Relaxed structures: V2RhC

Films of V2RhC with (11-20) faces were cut to different thicknesses. Each has the bulk's composition, and bare surfaces. Indices refer to the conventional cell of the ordered crystal (R3m). The in-plane lattice was held at the bulk's, and all atoms relaxed.

V2RhC (R3m), relaxed in PBEsol (VASP):
{"group": "R3m", "cell": {"a": 2.836, "c": 19.267}, "sites": [["C", "3a", 0, 0, 0.3916], ["Rh", "3a", 0, 0, 0.5594], ["V", "3a", 0, 0, 0.7833], ["V", "3a", 0, 0, 0.9996]]}

The (11-20) surface of V2RhC (R3m), 4.3 Å film, relaxed in r2SCAN (VASP):
12
Lattice="6.6569 -0.0059 0 -1.2228 4.7969 0 0 0 15.8343" pbc="T T F"
C 0.015 4.248 6.459
Rh 4.453 0.364 6.591
V 2.175 1.143 6.727
V 5.907 2.481 6.727
V 6.633 0.039 7.917
C 0.738 1.87 7.917
Rh 3.787 2.794 7.917
V 1.351 3.737 7.917
V 2.175 1.143 9.107
V 5.907 2.481 9.108
Rh 4.453 0.364 9.243
C 0.015 4.248 9.376

The (11-20) surface of V2RhC (R3m), 4.3 Å film, relaxed in PBEsol (VASP):
12
Lattice="6.6279 -0.0001 0 -1.2133 4.7597 0 0 0 15.8343" pbc="T T F"
C 0.031 4.232 6.461
Rh 4.418 0.324 6.603
V 2.138 1.169 6.7
V 5.9 2.476 6.711
V 6.596 0.051 7.917
C 0.734 1.878 7.917
Rh 3.796 2.683 7.917
V 1.37 3.746 7.917
V 2.138 1.169 9.134
V 5.9 2.476 9.123
Rh 4.418 0.324 9.231
C 0.031 4.232 9.373

The (11-20) surface of V2RhC (R3m), 5.7 Å film, relaxed in r2SCAN (VASP):
16
Lattice="6.6569 -0.0059 0 -1.2228 4.7969 0 0 0 17.2514" pbc="T T F"
C 0.045 4.277 6.387
Rh 4.478 0.247 6.614
V 2.207 1.162 6.706
V 5.833 2.564 6.681
C 0.671 1.892 7.81
V 0.02 0.027 7.876
Rh 3.825 2.686 7.933
V 1.335 3.759 7.881
Rh 4.437 0.288 9.318
V 1.947 1.361 9.371
V -0.591 2.425 9.375
C 0.06 4.291 9.441
V 1.595 3.561 10.545
V 6.445 0.165 10.57
Rh 3.867 2.645 10.637
C 0.657 1.878 10.864

The (11-20) surface of V2RhC (R3m), 5.7 Å film, relaxed in PBEsol (VASP):
16
Lattice="6.6279 -0.0001 0 -1.2133 4.7597 0 0 0 17.2514" pbc="T T F"
C 0.059 4.244 6.407
Rh 4.433 0.255 6.654
V 2.177 1.179 6.69
V 5.826 2.534 6.68
C 0.676 1.875 7.823
V 0.027 0.022 7.893
Rh 3.814 2.67 7.934
V 1.336 3.727 7.896
Rh 4.421 0.29 9.318
V 1.943 1.347 9.356
V -0.579 2.402 9.358
C 0.069 4.255 9.429
V 6.433 0.154 10.571
Rh 3.826 2.635 10.597
V 1.571 3.559 10.562
C 0.666 1.865 10.845

The (11-20) surface of V2RhC (R3m), 7.1 Å film, relaxed in r2SCAN (VASP):
20
Lattice="6.6569 -0.0059 0 -1.2228 4.7969 0 0 0 18.6686" pbc="T T F"
C 0.03 4.288 6.398
Rh 4.492 0.222 6.643
V 2.192 1.193 6.673
V 5.844 2.552 6.664
C 0.691 1.907 7.779
V 1.355 3.797 7.849
V 6.629 0.047 7.862
Rh 3.844 2.645 7.981
Rh 4.447 0.214 9.334
V 1.924 1.326 9.334
V -0.54 2.4 9.334
C 0.039 4.283 9.334
Rh 3.844 2.645 10.687
V 6.629 0.047 10.806
V 1.355 3.797 10.819
C 0.691 1.907 10.89
Rh 4.492 0.222 12.026
V 2.192 1.193 11.995
V 5.844 2.552 12.004
C 0.03 4.288 12.27

The (11-20) surface of V2RhC (R3m), 7.1 Å film, relaxed in PBEsol (VASP):
20
Lattice="6.6279 -0.0001 0 -1.2133 4.7597 0 0 0 18.6686" pbc="T T F"
C 0.05 4.255 6.414
Rh 4.449 0.235 6.677
V 2.168 1.21 6.667
V 5.832 2.527 6.669
C 0.69 1.888 7.796
V 6.612 0.042 7.873
V 1.354 3.755 7.865
Rh 3.826 2.635 7.99
Rh 4.427 0.234 9.334
V 1.917 1.32 9.334
V -0.539 2.371 9.334
C 0.049 4.244 9.334
Rh 3.826 2.635 10.679
V 6.612 0.042 10.796
V 1.354 3.755 10.804
C 0.69 1.888 10.872
Rh 4.449 0.235 11.991
V 2.168 1.21 12.002
V 5.832 2.527 12
C 0.05 4.255 12.255

The (11-20) surface of V2RhC (R3m), 8.5 Å film, relaxed in r2SCAN (VASP):
24
Lattice="6.6569 -0.0059 0 -1.2228 4.7969 0 0 0 20.0857" pbc="T T F"
C 0.027 4.291 6.38
Rh 4.48 0.26 6.619
V 2.196 1.185 6.656
V 5.838 2.565 6.656
C 0.687 1.901 7.77
V 1.376 3.796 7.838
V 6.634 0.025 7.874
Rh 3.826 2.678 7.995
V 1.953 1.329 9.272
V -0.575 2.381 9.298
C 0.069 4.263 9.315
Rh 4.44 0.244 9.373
Rh 3.829 2.642 10.713
C 0.68 1.864 10.771
V 1.342 3.727 10.814
V -1.186 4.78 10.788
Rh 4.437 0.279 12.091
V 1.987 1.398 12.248
V 6.023 2.423 12.211
C 0.076 4.3 12.316
V 6.45 0.167 13.43
V 1.585 3.583 13.43
Rh 3.869 2.659 13.467
C 0.639 1.892 13.706

The (11-20) surface of V2RhC (R3m), 8.5 Å film, relaxed in PBEsol (VASP):
24
Lattice="6.6279 -0.0001 0 -1.2133 4.7597 0 0 0 20.0857" pbc="T T F"
C 0.047 4.257 6.403
V 2.171 1.201 6.649
Rh 4.433 0.276 6.681
V 5.825 2.537 6.667
C 0.689 1.883 7.789
V 6.618 0.025 7.889
V 1.371 3.758 7.857
Rh 3.814 2.665 8.012
V 1.946 1.322 9.279
V -0.569 2.358 9.302
C 0.077 4.227 9.319
Rh 4.419 0.248 9.382
Rh 3.812 2.628 10.703
C 0.684 1.847 10.767
V 1.339 3.702 10.807
V -1.176 4.738 10.784
Rh 4.42 0.285 12.074
V 1.978 1.378 12.229
V 6.011 2.405 12.197
C 0.082 4.263 12.297
V 6.431 0.157 13.418
Rh 3.826 2.656 13.405
V 1.564 3.581 13.437
C 0.654 1.877 13.683
